Relaxed structures: Ga3Al4N7

The amount of P in Ga3Al4N7 was varied, by putting it in place of one N atom (site 7 of 7) in cells of 56 and 14 atoms. In each cell the atoms and the lattice relaxed.

Ga3Al4N7 (R3m), relaxed in r2SCAN (our DFT code):
{"group": "R3m", "cell": {"a": 3.129, "c": 53.655}, "sites": [["Al", "3a", 0, 0, 0.0001], ["Al", "3a", 0, 0, 0.1424], ["Al", "3a", 0, 0, 0.429], ["Al", "3a", 0, 0, 0.5712], ["Ga", "3a", 0, 0, 0.2858], ["Ga", "3a", 0, 0, 0.7146], ["Ga", "3a", 0, 0, 0.8569], ["N", "3a", 0, 0, 0.0352], ["N", "3a", 0, 0, 0.1775], ["N", "3a", 0, 0, 0.3223], ["N", "3a", 0, 0, 0.4643], ["N", "3a", 0, 0, 0.6063], ["N", "3a", 0, 0, 0.7511], ["N", "3a", 0, 0, 0.8934]]}

Ga3Al4N7 (R3m), relaxed in PBEsol (our DFT code):
{"group": "R3m", "cell": {"a": 3.133, "c": 53.693}, "sites": [["Al", "3a", 0, 0, 0], ["Al", "3a", 0, 0, 0.1424], ["Al", "3a", 0, 0, 0.4289], ["Al", "3a", 0, 0, 0.5712], ["Ga", "3a", 0, 0, 0.2858], ["Ga", "3a", 0, 0, 0.7146], ["Ga", "3a", 0, 0, 0.857], ["N", "3a", 0, 0, 0.0352], ["N", "3a", 0, 0, 0.1776], ["N", "3a", 0, 0, 0.3222], ["N", "3a", 0, 0, 0.4643], ["N", "3a", 0, 0, 0.6064], ["N", "3a", 0, 0, 0.751], ["N", "3a", 0, 0, 0.8934]]}

Ga3Al4N7 (R3m), relaxed in r2SCAN+rVV10 (our DFT code):
{"group": "R3m", "cell": {"a": 3.124, "c": 53.574}, "sites": [["Al", "3a", 0, 0, 0], ["Al", "3a", 0, 0, 0.1424], ["Al", "3a", 0, 0, 0.429], ["Al", "3a", 0, 0, 0.5712], ["Ga", "3a", 0, 0, 0.2858], ["Ga", "3a", 0, 0, 0.7146], ["Ga", "3a", 0, 0, 0.857], ["N", "3a", 0, 0, 0.0352], ["N", "3a", 0, 0, 0.1775], ["N", "3a", 0, 0, 0.3222], ["N", "3a", 0, 0, 0.4643], ["N", "3a", 0, 0, 0.6063], ["N", "3a", 0, 0, 0.7511], ["N", "3a", 0, 0, 0.8934]]}

Ga3Al4N7 (R3m), relaxed in HISS (our DFT code):
{"group": "R3m", "cell": {"a": 3.111, "c": 53.325}, "sites": [["Al", "3a", 0, 0, 0.4287], ["Al", "3a", 0, 0, 0.571], ["Al", "3a", 0, 0, 0.8575], ["Al", "3a", 0, 0, 0.9999], ["Ga", "3a", 0, 0, 0.1431], ["Ga", "3a", 0, 0, 0.2854], ["Ga", "3a", 0, 0, 0.7143], ["N", "3a", 0, 0, 0.1067], ["N", "3a", 0, 0, 0.249], ["N", "3a", 0, 0, 0.3936], ["N", "3a", 0, 0, 0.5357], ["N", "3a", 0, 0, 0.6778], ["N", "3a", 0, 0, 0.8224], ["N", "3a", 0, 0, 0.9648]]}

Ga3Al4N7 (R3m), relaxed in HSE06 (our DFT code):
{"group": "R3m", "cell": {"a": 3.127, "c": 53.62}, "sites": [["Al", "3a", 0, 0, 0.4288], ["Al", "3a", 0, 0, 0.571], ["Al", "3a", 0, 0, 0.8576], ["Al", "3a", 0, 0, 0.9999], ["Ga", "3a", 0, 0, 0.1431], ["Ga", "3a", 0, 0, 0.2854], ["Ga", "3a", 0, 0, 0.7143], ["N", "3a", 0, 0, 0.1066], ["N", "3a", 0, 0, 0.2489], ["N", "3a", 0, 0, 0.3937], ["N", "3a", 0, 0, 0.5357], ["N", "3a", 0, 0, 0.6778], ["N", "3a", 0, 0, 0.8225], ["N", "3a", 0, 0, 0.9648]]}

Ga3Al4N7 (R3m), relaxed in WC (SIESTA):
{"group": "R3m", "cell": {"a": 3.143, "c": 53.887}, "sites": [["Al", "3a", 0, 0, 0.4288], ["Al", "3a", 0, 0, 0.571], ["Al", "3a", 0, 0, 0.8577], ["Al", "3a", 0, 0, 0], ["Ga", "3a", 0, 0, 0.1431], ["Ga", "3a", 0, 0, 0.2854], ["Ga", "3a", 0, 0, 0.7142], ["N", "3a", 0, 0, 0.1066], ["N", "3a", 0, 0, 0.2489], ["N", "3a", 0, 0, 0.3937], ["N", "3a", 0, 0, 0.5357], ["N", "3a", 0, 0, 0.6777], ["N", "3a", 0, 0, 0.8225], ["N", "3a", 0, 0, 0.9648]]}

P substituting for N (site 7 of 7) in Ga3Al4N7 (R3m), 3.57% P, relaxed in r2SCAN (our DFT code):
{"group": "R3m", "cell": {"a": 6.307, "c": 54.148}, "sites": [["Al", "3a", 0, 0, 0.1426], ["Al", "3a", 0, 0, 0.4314], ["Al", "3a", 0, 0, 0.5701], ["Al", "3a", 0, 0, 0.994], ["Al", "9b", 0.0005, 0.5002, 0.9998], ["Al", "9b", 0.0015, 0.5007, 0.4297], ["Al", "9b", 0.1671, 0.3342, 0.9042], ["Al", "9b", 0.1673, 0.3345, 0.4764], ["Ga", "3a", 0, 0, 0.2855], ["Ga", "3a", 0, 0, 0.7147], ["Ga", "3a", 0, 0, 0.8572], ["Ga", "9b", 0.0007, 0.5004, 0.8568], ["Ga", "9b", 0.0048, 0.5024, 0.2843], ["Ga", "9b", 0.1812, 0.3624, 0.0502], ["N", "3a", 0, 0, 0.1775], ["N", "3a", 0, 0, 0.322], ["N", "3a", 0, 0, 0.466], ["N", "3a", 0, 0, 0.6047], ["N", "3a", 0, 0, 0.7513], ["N", "3a", 0, 0, 0.8935], ["N", "9b", 0.0008, 0.5004, 0.893], ["N", "9b", 0.0009, 0.5005, 0.4649], ["N", "9b", 0.0069, 0.5034, 0.3204], ["N", "9b", 0.1669, 0.3337, 0.3686], ["N", "9b", 0.1672, 0.3344, 0.5112], ["N", "9b", 0.1673, 0.3346, 0.9391], ["N", "9b", 0.1698, 0.3397, 0.0863], ["P", "3a", 0, 0, 0.0347]]}

P substituting for N (site 7 of 7) in Ga3Al4N7 (R3m), 3.57% P, relaxed in PBEsol (our DFT code):
{"group": "R3m", "cell": {"a": 6.313, "c": 54.18}, "sites": [["Al", "3a", 0, 0, 0.0062], ["Al", "3a", 0, 0, 0.4299], ["Al", "3a", 0, 0, 0.5686], ["Al", "3a", 0, 0, 0.8574], ["Al", "9b", 0.0009, 0.5004, 0.4292], ["Al", "9b", 0.0013, 0.5007, 0.8569], ["Al", "9b", 0.1669, 0.3338, 0.3335], ["Al", "9b", 0.1674, 0.3349, 0.9037], ["Ga", "3a", 0, 0, 0.1427], ["Ga", "3a", 0, 0, 0.2853], ["Ga", "3a", 0, 0, 0.7144], ["Ga", "9b", 0.0291, 0.5145, 0.2832], ["Ga", "9b", 0.1671, 0.3341, 0.4765], ["Ga", "9b", 0.1692, 0.3384, 0.049], ["N", "3a", 0, 0, 0.1065], ["N", "3a", 0, 0, 0.2487], ["N", "3a", 0, 0, 0.3953], ["N", "3a", 0, 0, 0.5339], ["N", "3a", 0, 0, 0.678], ["N", "3a", 0, 0, 0.8225], ["N", "9b", 0.0006, 0.5003, 0.9647], ["N", "9b", 0.0012, 0.5006, 0.822], ["N", "9b", 0.0014, 0.5007, 0.3942], ["N", "9b", 0.0063, 0.5031, 0.2471], ["N", "9b", 0.1671, 0.3343, 0.8685], ["N", "9b", 0.1671, 0.3343, 0.4404], ["N", "9b", 0.1704, 0.3407, 0.0129], ["P", "3a", 0, 0, 0.9654]]}

P substituting for N (site 7 of 7) in Ga3Al4N7 (R3m), 3.57% P, relaxed in r2SCAN+rVV10 (our DFT code):
{"group": "R3m", "cell": {"a": 6.297, "c": 54.065}, "sites": [["Al", "3a", 0, 0, 0.0686], ["Al", "3a", 0, 0, 0.3574], ["Al", "3a", 0, 0, 0.506], ["Al", "3a", 0, 0, 0.9299], ["Al", "9b", 0.0009, 0.5004, 0.9292], ["Al", "9b", 0.0012, 0.5006, 0.3569], ["Al", "9b", 0.1669, 0.3338, 0.8335], ["Al", "9b", 0.1674, 0.3348, 0.4037], ["Ga", "3a", 0, 0, 0.2144], ["Ga", "3a", 0, 0, 0.6427], ["Ga", "3a", 0, 0, 0.7853], ["Ga", "9b", 0.0292, 0.5146, 0.7832], ["Ga", "9b", 0.167, 0.3341, 0.9765], ["Ga", "9b", 0.1691, 0.3383, 0.549], ["N", "3a", 0, 0, 0.034], ["N", "3a", 0, 0, 0.178], ["N", "3a", 0, 0, 0.3225], ["N", "3a", 0, 0, 0.6065], ["N", "3a", 0, 0, 0.7487], ["N", "3a", 0, 0, 0.8953], ["N", "9b", 0.0005, 0.5002, 0.4648], ["N", "9b", 0.0011, 0.5006, 0.3221], ["N", "9b", 0.0013, 0.5006, 0.8942], ["N", "9b", 0.0064, 0.5032, 0.747], ["N", "9b", 0.1671, 0.3342, 0.9403], ["N", "9b", 0.1671, 0.3343, 0.3685], ["N", "9b", 0.1702, 0.3403, 0.5129], ["P", "3a", 0, 0, 0.4653]]}

P substituting for N (site 7 of 7) in Ga3Al4N7 (R3m), 3.57% P, relaxed in HISS (our DFT code):
{"group": "R3m", "cell": {"a": 6.27, "c": 53.82}, "sites": [["Al", "3a", 0, 0, 0.0061], ["Al", "3a", 0, 0, 0.4298], ["Al", "3a", 0, 0, 0.5686], ["Al", "3a", 0, 0, 0.8573], ["Al", "9b", 0.0009, 0.5004, 0.4291], ["Al", "9b", 0.0012, 0.5006, 0.8568], ["Al", "9b", 0.1669, 0.3338, 0.3335], ["Al", "9b", 0.1674, 0.3348, 0.9036], ["Ga", "3a", 0, 0, 0.1428], ["Ga", "3a", 0, 0, 0.2853], ["Ga", "3a", 0, 0, 0.7145], ["Ga", "9b", 0.0292, 0.5146, 0.2832], ["Ga", "9b", 0.167, 0.334, 0.4765], ["Ga", "9b", 0.1691, 0.3382, 0.0491], ["N", "3a", 0, 0, 0.1066], ["N", "3a", 0, 0, 0.2487], ["N", "3a", 0, 0, 0.3953], ["N", "3a", 0, 0, 0.534], ["N", "3a", 0, 0, 0.6781], ["N", "3a", 0, 0, 0.8224], ["N", "9b", 0.0003, 0.5001, 0.9647], ["N", "9b", 0.001, 0.5005, 0.822], ["N", "9b", 0.0012, 0.5006, 0.3942], ["N", "9b", 0.0065, 0.5032, 0.2471], ["N", "9b", 0.1671, 0.3342, 0.4404], ["N", "9b", 0.1671, 0.3343, 0.8685], ["N", "9b", 0.1701, 0.3401, 0.013], ["P", "3a", 0, 0, 0.9653]]}

P substituting for N (site 7 of 7) in Ga3Al4N7 (R3m), 3.57% P, relaxed in HSE06 (our DFT code):
{"group": "R3m", "cell": {"a": 6.304, "c": 54.116}, "sites": [["Al", "3a", 0, 0, 0.0701], ["Al", "3a", 0, 0, 0.4939], ["Al", "3a", 0, 0, 0.6426], ["Al", "3a", 0, 0, 0.9314], ["Al", "9b", 0.0005, 0.5003, 0.4999], ["Al", "9b", 0.0015, 0.5008, 0.9297], ["Al", "9b", 0.1671, 0.3342, 0.4042], ["Al", "9b", 0.1673, 0.3346, 0.9765], ["Ga", "3a", 0, 0, 0.2147], ["Ga", "3a", 0, 0, 0.3572], ["Ga", "3a", 0, 0, 0.7855], ["Ga", "9b", 0.0007, 0.5004, 0.3568], ["Ga", "9b", 0.0049, 0.5025, 0.7843], ["Ga", "9b", 0.1813, 0.3626, 0.5502], ["N", "3a", 0, 0, 0.1047], ["N", "3a", 0, 0, 0.2513], ["N", "3a", 0, 0, 0.3934], ["N", "3a", 0, 0, 0.6775], ["N", "3a", 0, 0, 0.822], ["N", "3a", 0, 0, 0.966], ["N", "9b", 0.0009, 0.5004, 0.393], ["N", "9b", 0.0009, 0.5005, 0.9649], ["N", "9b", 0.007, 0.5035, 0.8204], ["N", "9b", 0.1669, 0.3337, 0.8686], ["N", "9b", 0.1672, 0.3344, 0.0112], ["N", "9b", 0.1673, 0.3346, 0.4391], ["N", "9b", 0.1699, 0.3397, 0.5863], ["P", "3a", 0, 0, 0.5346]]}

P substituting for N (site 7 of 7) in Ga3Al4N7 (R3m), 14.3% P, relaxed in r2SCAN (our DFT code):
14
Lattice="3.1999 0 0 -1.6 -2.7712 0 0 1.8475 -18.7234" pbc="T T T"
P 1.6 -0.924 -16.782
Ga 0 0 -15.577
N 0 0 -13.63
Al 1.6 0.924 -13.062
N 1.6 0.924 -11.166
Al 1.6 -0.924 -10.573
N 1.6 -0.924 -8.686
Ga 0 0 -8.031
N 0 0 -6.066
Al 0 -1.847 -5.495
N 0 -1.847 -3.604
Ga 1.6 -0.924 -2.954
N 1.6 -0.924 -0.979
Al 0 0 -0.417

P substituting for N (site 7 of 7) in Ga3Al4N7 (R3m), 14.3% P, relaxed in PBEsol (our DFT code):
14
Lattice="3.1998 0 0 -1.5999 -2.7711 0 0 1.8474 -18.7411" pbc="T T T"
P 1.6 -0.924 -16.804
Ga 0 0 -15.585
N 0 0 -13.641
Al 1.6 0.924 -13.073
N 1.6 0.924 -11.174
Al 1.6 -0.924 -10.582
N 1.6 -0.924 -8.691
Ga 0 0 -8.038
N 0 0 -6.073
Al 0 -1.847 -5.503
N 0 -1.847 -3.606
Ga 1.6 -0.924 -2.959
N 1.6 -0.924 -0.983
Al 0 0 -0.421

P substituting for N (site 7 of 7) in Ga3Al4N7 (R3m), 14.3% P, relaxed in r2SCAN+rVV10 (our DFT code):
14
Lattice="3.1946 0 0 -1.5973 -2.7666 0 0 1.8444 -18.6947" pbc="T T T"
P 1.597 -0.922 -16.759
Ga 0 0 -15.552
N 0 0 -13.608
Al 1.597 0.922 -13.042
N 1.597 0.922 -11.148
Al 1.597 -0.922 -10.556
N 1.597 -0.922 -8.671
Ga 0 0 -8.018
N 0 0 -6.056
Al 0 -1.844 -5.487
N 0 -1.844 -3.598
Ga 1.597 -0.922 -2.95
N 1.597 -0.922 -0.979
Al 0 0 -0.418

P substituting for N (site 7 of 7) in Ga3Al4N7 (R3m), 14.3% P, relaxed in HSE06 (our DFT code):
14
Lattice="3.1867 0 0 -1.5933 -2.7597 0 0 1.8398 -18.7871" pbc="T T T"
P 1.593 -0.92 -16.859
Ga 0 0 -15.602
N 0 0 -13.659
Al 1.593 0.92 -13.085
N 1.593 0.92 -11.192
Al 1.593 -0.92 -10.598
N 1.593 -0.92 -8.713
Ga 0 0 -8.057
N 0 0 -6.095
Al 0 -1.84 -5.517
N 0 -1.84 -3.629
Ga 1.593 -0.92 -2.976
N 1.593 -0.92 -1.003
Al 0 0 -0.435

P substituting for N (site 7 of 7) in Ga3Al4N7 (R3m), 14.3% P, relaxed in WC (SIESTA):
14
Lattice="3.2121 0 0 -1.6061 -2.7818 0 0 1.8545 -18.8128" pbc="T T T"
P 1.606 -0.927 -16.87
Ga 0 0 -15.645
N 0 0 -13.686
Al 1.606 0.927 -13.121
N 1.606 0.927 -11.214
Al 1.606 -0.927 -10.625
N 1.606 -0.927 -8.727
Ga 0 0 -8.069
N 0 0 -6.094
Al 0 -1.855 -5.527
N 0 -1.855 -3.624
Ga 1.606 -0.927 -2.972
N 1.606 -0.927 -0.985
Al 0 0 -0.422
